Pb2HfSnO6 (P4mm)

This crystal was derived from Pb2ZrTiO6 (P4mm; itself made from PbTiO3 by substitution) by replacing Zr by Hf, then replacing Ti by Sn.

How was it computed?
The geometry is from PBE (our DFT code, 420 eV cutoff) under symmetry constraints. Single-point runs followed with the hybrid r2SCAN0 (VASP). Values from the machine-learned potential MACE-MPA-0 follow a separate relaxation.

Computing times, on virtual CPUs of a shared Intel Xeon (Granite Rapids) server
Method | k-points | One run
PBE (our DFT code) | 5×5×7 | 66 s on 1 CPU
r2SCAN+rVV10 (VASP) | 5×5×7 | not given
r2SCAN0 (VASP) | 3×3×4 | not given
MACE-MPA-0 | n/a | under 1 s on 1 CPU
One run is the wall time to compute the 10-atom cell from scratch, at fixed geometry with those k-points, plus any analysis of its bands, orbitals and charges, which differs between methods.

A machine-learned potential finds that this structure, once disturbed, distorts and gains at least 14 meV per atom. The r2SCAN0 k-mesh misses a band edge, which was reached by a step of 0.23 eV along the PBE bands. Spin-orbit coupling is left out of the properties listed below, though the crystal holds Pb.

Where are the atoms?
data_Pb2HfSnO6
_symmetry_space_group_name_H-M 'P4mm'
_symmetry_Int_Tables_number 99
_cell_length_a 5.849
_cell_length_b 5.849
_cell_length_c 4.22
_cell_angle_alpha 90
_cell_angle_beta 90
_cell_angle_gamma 90
loop_
_atom_site_label
_atom_site_fract_x
_atom_site_fract_y
_atom_site_fract_z
O1 0.2494 0.2494 0.5035
O2 0 0 0.9718
O3 0.5 0.5 0.9703
Sn1 0 0 0.4555
Hf1 0.5 0.5 0.4441
Pb1 0 0.5 0.882

What does the calculation predict?
Band gap (eV): PBE gives 2.46, r2SCAN0 gives 4.54
Formation energy (eV/atom): PBE gives −1.929, MACE-MPA-0 gives −2.130
Volume per atom (Å³): PBE gives 14.44, MACE-MPA-0 gives 14.42
Harmonic-mean electron mass (m_e): PBE gives 0.359

In PBE the gap is indirect; the valence edge is mainly O p and Pb s; the conduction edge is mainly Pb p.

What is known of its stability?
At 0 K, MACE-MPA-0 finds it unstable, with imaginary vibration at the zone centre (down to 61i cm⁻¹).